Relaxed structures: Ag2HgGeSe2Te2

The Ge and Ag atoms of Ag2HgGeSe2Te2 were arranged in different patterns on the sites that they share. All patterns used one cell of 16 atoms with 6 of these sites, and the atoms and the lattice relaxed.

Ag2HgGeSe2Te2 (Fmm2), relaxed in PBEsol (VASP):
{"group": "Fmm2", "cell": {"a": 8.584, "b": 8.793, "c": 12.099}, "sites": [["Ag", "8b", 0.25, 0.25, 0.4987], ["Ge", "4a", 0, 0, 0.2706], ["Hg", "4a", 0, 0, 0.762], ["Se", "8d", 0.2297, 0, 0.3869], ["Te", "8c", 0, 0.2325, 0.1365]]}

Ag2HgGeSe2Te2 (C2), relaxed in r2SCAN (VASP):
{"group": "C2", "cell": {"a": 8.837, "b": 11.985, "c": 6.204, "beta": 134.25}, "sites": [["Ag", "2a", 0, 0.2809, 0], ["Ag", "2b", 0, 0.501, 0.5], ["Ge", "2b", 0, 0.0016, 0.5], ["Hg", "2a", 0, 0.7554, 0], ["Se", "4c", 0.2243, 0.8913, 0.4951], ["Te", "4c", 0.2262, 0.1276, 0.9787]]}

Ag2HgGeSe2Te2 (C2), relaxed in PBEsol (VASP):
{"group": "C2", "cell": {"a": 8.657, "b": 12.028, "c": 6.117, "beta": 134.2}, "sites": [["Ag", "2a", 0, 0.279, 0], ["Ag", "2b", 0, 0.5002, 0.5], ["Ge", "2b", 0, 0.0026, 0.5], ["Hg", "2a", 0, 0.7588, 0], ["Se", "4c", 0.2319, 0.8902, 0.4996], ["Te", "4c", 0.2292, 0.1278, 0.9859]]}

Ag2HgGeSe2Te2 (Ama2), unstable to distortion according to a learned potential, relaxed in PBEsol (VASP) (doubtful: it relaxed to a cell whose proportions differ from the given one's by over 8%):
{"group": "Ama2", "cell": {"a": 9.038, "b": 8.513, "c": 11.974}, "sites": [["Ag", "4a", 0, 0, 0.2512], ["Ag", "4b", 0.25, 0.2608, 0.47], ["Ge", "4a", 0, 0, 0.7428], ["Hg", "4b", 0.25, 0.2071, 0.9841], ["Se", "8c", 0.0011, 0.2657, 0.3617], ["Te", "4b", 0.25, 0.0002, 0.6162], ["Te", "4b", 0.25, 0.4739, 0.6356]]}

Ag2HgGeSe2Te2 (P1), relaxed in PBEsol (VASP):
16
Lattice="-0.0349 -4.4845 -5.534 0.0739 -4.4944 5.5521 -8.9926 0.039 -0.0774" pbc="T T T"
Hg -3.371 -3.681 -2.777
Ag -8.565 -4.433 -2.245
Se -6.179 -4.102 -1.352
Se -1.888 -4.788 -1.078
Ag -2.594 -7.081 0.023
Ag -7.452 -5.795 -0.041
Ag -2.408 -2.481 0.088
Ge -6.556 -2.286 0.103
Te -5.005 -6.689 1.222
Te -0.215 -7.212 1.381
Te -8.86 -1.987 1.39
Te -4.549 -2.276 1.879
Hg -0.518 -4.612 2.119
Ge -4.544 -4.74 2.927
Se -2.467 -4.764 4.114
Se -6.334 -4.605 4.563
